Computed properties of Hf4CP (I41md)

This crystal was derived from Hf4CN (I41md) by replacing N by P.

How was it computed?
Our DFT code relaxed the cell in r2SCAN, with our DFT code's soft PAW datasets, plane waves to 500 eV, Gaussian smearing of 0.1 eV. That geometry also served for the hybrid HSE06 (our DFT code). A copy was also relaxed with PBEsol (our DFT code).

Computing times, on virtual CPUs of a shared AMD EPYC server
Method | k-points | One run
r2SCAN (our DFT code) | 6×6×6 | 3 min on 1 CPU
r2SCAN (VASP) | 6×6×6 | not given
PBEsol (our DFT code) | 6×6×6 | 1.8 min on 1 CPU
MS0 (VASP) | 6×6×6 | not given
r2SCAN+rVV10 (our DFT code) | 6×6×6 | 1.7 min on 1 CPU
HSE06 (our DFT code) | 6×6×6 | 4.7 min on 12 CPUs
One run is the wall time to compute the 12-atom cell from scratch, at fixed geometry with those k-points, plus any analysis of its bands, orbitals and charges, which differs between methods.

The formation energy's elemental references include diamond-cubic C and orthorhombic P. HSE06 tends to make a metal's bands too wide and its moments too large, so a GGA is often nearer to measurement. The density of states is a broadened average over interpolated bands, and can be 20% or more from the value at the Fermi level itself.

Where are the atoms?
The crystal is tetragonal (I41md). Its primitive cell in POSCAR format:
Hf4CP
1.0
-3.9755 3.9755 3.5472
3.9755 -3.9755 3.5472
3.9755 3.9755 -3.5472
C P Hf
2 2 8
Direct
0.5074 0.5074 0
0.2574 0.7574 0.5
0.987 0.987 0
0.737 0.237 0.5
0.9322 0.722 0.2102
0.472 0.7619 0.2898
0.5119 0.722 0.7898
0.472 0.1822 0.7102
0.4654 0.2728 0.1926
0.0228 0.3302 0.3074
0.0802 0.2728 0.8074
0.0228 0.7154 0.6926

What does the calculation predict?
Property | Method and value
Formation energy (eV/atom) | r2SCAN gives −0.771, PBEsol gives −0.701
Volume per atom (Å³) | r2SCAN gives 18.69, PBEsol gives 18.31
Density of states within 0.4 eV of E_F (states/eV per atom) | r2SCAN gives 0.42, HSE06 gives 0.37, PBEsol gives 0.46
Highest phonon at Γ (cm⁻¹) | PBEsol gives 621

It has no band gap in r2SCAN, and the states at the Fermi level are mainly Hf d. It has none in HSE06 either.

What is known of its stability?
At 0 K, PBEsol finds a vibration that is very soft or unstable.